Relaxed structures: Cu6SeS5

One point defect at a time was put into Cu6SeS5: S vacancy (site 2 of 5); Cu vacancy (site 1 of 6). The perfect cell has 36 atoms. Its lattice was held, and the atoms relaxed.

Cu6SeS5 (P3m1), relaxed in PBEsol (VASP):
{"group": "P3m1", "cell": {"a": 3.764, "c": 16.409}, "sites": [["Cu", "1b", "1/3", "2/3", 0.1203], ["Cu", "1b", "1/3", "2/3", 0.3982], ["Cu", "1b", "1/3", "2/3", 0.749], ["Cu", "1c", "2/3", "1/3", 0.2366], ["Cu", "1c", "2/3", "1/3", 0.6064], ["Cu", "1c", "2/3", "1/3", 0.8881], ["S", "1a", 0, 0, 0.437], ["S", "1a", 0, 0, 0.565], ["S", "1a", 0, 0, 0.9285], ["S", "1b", "1/3", "2/3", 0.2582], ["S", "1c", "2/3", "1/3", 0.7468], ["Se", "1a", 0, 0, 0.0659]]}

A neutral S vacancy (site 2 of 5) in Cu6SeS5 (P3m1), 36-atom cell, relaxed in PBEsol (VASP):
{"group": "P31m", "cell": {"a": 6.519, "c": 16.409}, "sites": [["Cu", "3c", 0, 0.3345, 0.763], ["Cu", "3c", 0, 0.3354, 0.1088], ["Cu", "3c", 0, 0.4179, 0.3807], ["Cu", "3c", 0, 0.6607, 0.2476], ["Cu", "3c", 0, 0.6678, 0.8762], ["Cu", "3c", 0, 0.6875, 0.5956], ["S", "1a", 0, 0, 0.0701], ["S", "1a", 0, 0, 0.5426], ["S", "2b", "1/3", "2/3", 0.0685], ["S", "2b", "1/3", "2/3", 0.4387], ["S", "2b", "1/3", "2/3", 0.567], ["S", "3c", 0, 0.3266, 0.2503], ["S", "3c", 0, 0.6679, 0.7384], ["Se", "1a", 0, 0, 0.9323], ["Se", "2b", "1/3", "2/3", 0.9309]]}

A neutral Cu vacancy (site 1 of 6) in Cu6SeS5 (P3m1), 36-atom cell, relaxed in PBEsol (VASP):
{"group": "P31m", "cell": {"a": 6.519, "c": 16.409}, "sites": [["Cu", "1a", 0, 0, 0.1153], ["Cu", "1a", 0, 0, 0.7628], ["Cu", "2b", "1/3", "2/3", 0.1098], ["Cu", "2b", "1/3", "2/3", 0.3932], ["Cu", "2b", "1/3", "2/3", 0.7613], ["Cu", "3c", 0, 0.3291, 0.6002], ["Cu", "3c", 0, 0.3322, 0.265], ["Cu", "3c", 0, 0.3327, 0.8786], ["S", "1a", 0, 0, 0.2524], ["S", "2b", "1/3", "2/3", 0.2507], ["S", "3c", 0, 0.333, 0.7405], ["S", "3c", 0, 0.6614, 0.4339], ["S", "3c", 0, 0.6624, 0.5598], ["S", "3c", 0, 0.6686, 0.0706], ["Se", "3c", 0, 0.6661, 0.9334]]}
